Relaxed structures: AgGaTe2

In AgGaTe2, one Ga atom in 8 was replaced by Li or P. All runs used one cell of 32 atoms, in which the atoms and the lattice relaxed.

AgGaTe2 (I-42d), relaxed in r2SCANh (VASP):
{"group": "I-42d", "cell": {"a": 6.351, "c": 12.086}, "sites": [["Ag", "4a", 0, 0, 0], ["Ga", "4b", 0, 0, 0.5], ["Te", "8d", 0.2298, 0.75, 0.625]]}

AgGaTe2 (I-42d), relaxed in BLYP (SIESTA):
{"group": "I-42d", "cell": {"a": 6.629, "c": 12.674}, "sites": [["Ag", "4a", 0, 0, 0], ["Ga", "4b", 0, 0, 0.5], ["Te", "8d", 0.2305, 0.75, 0.625]]}

Li substituting for Ga in AgGaTe2 (I-42d), 1 in 8, relaxed in r2SCAN (VASP):
{"group": "I-4", "cell": {"a": 8.896, "c": 24.72}, "sites": [["Ag", "4e", 0, 0, 0.2536], ["Ag", "4f", 0, 0.5, 0.5056], ["Ag", "8g", 0.2453, 0.7506, 0.3754], ["Ga", "2a", 0, 0, 0], ["Ga", "2b", 0, 0, 0.5], ["Ga", "2c", 0, 0.5, 0.25], ["Ga", "8g", 0.2419, 0.2462, 0.3747], ["Li", "2d", 0, 0.5, 0.75], ["Te", "8g", 0.0069, 0.2474, 0.4406], ["Te", "8g", 0.0083, 0.743, 0.6848], ["Te", "8g", 0.0094, 0.7426, 0.1879], ["Te", "8g", 0.0102, 0.2374, 0.9354]]}

Li substituting for Ga in AgGaTe2 (I-42d), 1 in 8, relaxed in PBEsol (VASP):
{"group": "I-4", "cell": {"a": 8.785, "c": 24.63}, "sites": [["Ag", "4e", 0, 0, 0.2532], ["Ag", "4f", 0, 0.5, 0.5052], ["Ag", "8g", 0.2447, 0.7497, 0.3753], ["Ga", "2a", 0, 0, 0], ["Ga", "2b", 0, 0, 0.5], ["Ga", "2c", 0, 0.5, 0.25], ["Ga", "8g", 0.2429, 0.2452, 0.3743], ["Li", "2d", 0, 0.5, 0.75], ["Te", "8g", 0.0047, 0.7436, 0.6856], ["Te", "8g", 0.0055, 0.2497, 0.4403], ["Te", "8g", 0.0071, 0.7455, 0.188], ["Te", "8g", 0.0071, 0.2402, 0.9352]]}

Li substituting for Ga in AgGaTe2 (I-42d), 1 in 8, relaxed in BLYP (SIESTA):
{"group": "I-4", "cell": {"a": 9.281, "c": 25.786}, "sites": [["Ag", "4e", 0, 0, 0.2541], ["Ag", "4f", 0, 0.5, 0.504], ["Ag", "8g", 0.2454, 0.7507, 0.3749], ["Ga", "2a", 0, 0, 0], ["Ga", "2b", 0, 0, 0.5], ["Ga", "2c", 0, 0.5, 0.25], ["Ga", "8g", 0.244, 0.2447, 0.3746], ["Li", "2d", 0, 0.5, 0.75], ["Te", "8g", 0.0082, 0.2454, 0.4398], ["Te", "8g", 0.0083, 0.7413, 0.6852], ["Te", "8g", 0.0097, 0.2382, 0.936], ["Te", "8g", 0.0107, 0.7421, 0.188]]}

P substituting for Ga in AgGaTe2 (I-42d), 1 in 8, relaxed in r2SCAN (VASP):
{"group": "I-4", "cell": {"a": 9.005, "c": 24.375}, "sites": [["Ag", "4e", 0, 0, 0.2502], ["Ag", "4f", 0, 0.5, 0.5018], ["Ag", "8g", 0.2462, 0.2502, 0.1246], ["Ga", "2a", 0, 0, 0], ["Ga", "2b", 0, 0, 0.5], ["Ga", "2c", 0, 0.5, 0.25], ["Ga", "8g", 0.2467, 0.2502, 0.3759], ["P", "2d", 0, 0.5, 0.75], ["Te", "8g", 0.0075, 0.2424, 0.4387], ["Te", "8g", 0.0086, 0.7459, 0.6852], ["Te", "8g", 0.0106, 0.2394, 0.9371], ["Te", "8g", 0.0113, 0.7404, 0.1877]]}

P substituting for Ga in AgGaTe2 (I-42d), 1 in 8, relaxed in PBEsol (VASP):
{"group": "I-4", "cell": {"a": 8.887, "c": 24.334}, "sites": [["Ag", "4e", 0, 0, 0.2501], ["Ag", "4f", 0, 0.5, 0.5013], ["Ag", "8g", 0.2461, 0.2501, 0.1246], ["Ga", "2a", 0, 0, 0], ["Ga", "2b", 0, 0, 0.5], ["Ga", "2c", 0, 0.5, 0.25], ["Ga", "8g", 0.2473, 0.2496, 0.3757], ["P", "2d", 0, 0.5, 0.75], ["Te", "8g", 0.0053, 0.2446, 0.4385], ["Te", "8g", 0.0055, 0.7478, 0.6856], ["Te", "8g", 0.0077, 0.2424, 0.9372], ["Te", "8g", 0.0089, 0.7431, 0.1877]]}

P substituting for Ga in AgGaTe2 (I-42d), 1 in 8, relaxed in r2SCANh (VASP):
{"group": "I-4", "cell": {"a": 8.988, "c": 24.3}, "sites": [["Ag", "4e", 0, 0, 0.2499], ["Ag", "4f", 0, 0.5, 0.502], ["Ag", "8g", 0.2463, 0.2506, 0.1243], ["Ga", "2a", 0, 0, 0], ["Ga", "2b", 0, 0, 0.5], ["Ga", "2c", 0, 0.5, 0.25], ["Ga", "8g", 0.2468, 0.2504, 0.3756], ["P", "2d", 0, 0.5, 0.75], ["Te", "8g", 0.0087, 0.2418, 0.4388], ["Te", "8g", 0.0092, 0.7453, 0.6853], ["Te", "8g", 0.0114, 0.2386, 0.937], ["Te", "8g", 0.0114, 0.7396, 0.1877]]}

P substituting for Ga in AgGaTe2 (I-42d), 1 in 8, relaxed in BLYP (SIESTA):
{"group": "I-4", "cell": {"a": 9.384, "c": 25.465}, "sites": [["Ag", "4e", 0, 0, 0.2506], ["Ag", "4f", 0, 0.5, 0.5011], ["Ag", "8g", 0.2458, 0.2507, 0.1246], ["Ga", "2a", 0, 0, 0], ["Ga", "2b", 0, 0, 0.5], ["Ga", "2c", 0, 0.5, 0.25], ["Ga", "8g", 0.2481, 0.2502, 0.3758], ["P", "2d", 0, 0.5, 0.75], ["Te", "8g", 0.009, 0.2412, 0.4384], ["Te", "8g", 0.0092, 0.7438, 0.6855], ["Te", "8g", 0.0103, 0.2394, 0.9373], ["Te", "8g", 0.0115, 0.7403, 0.1877]]}
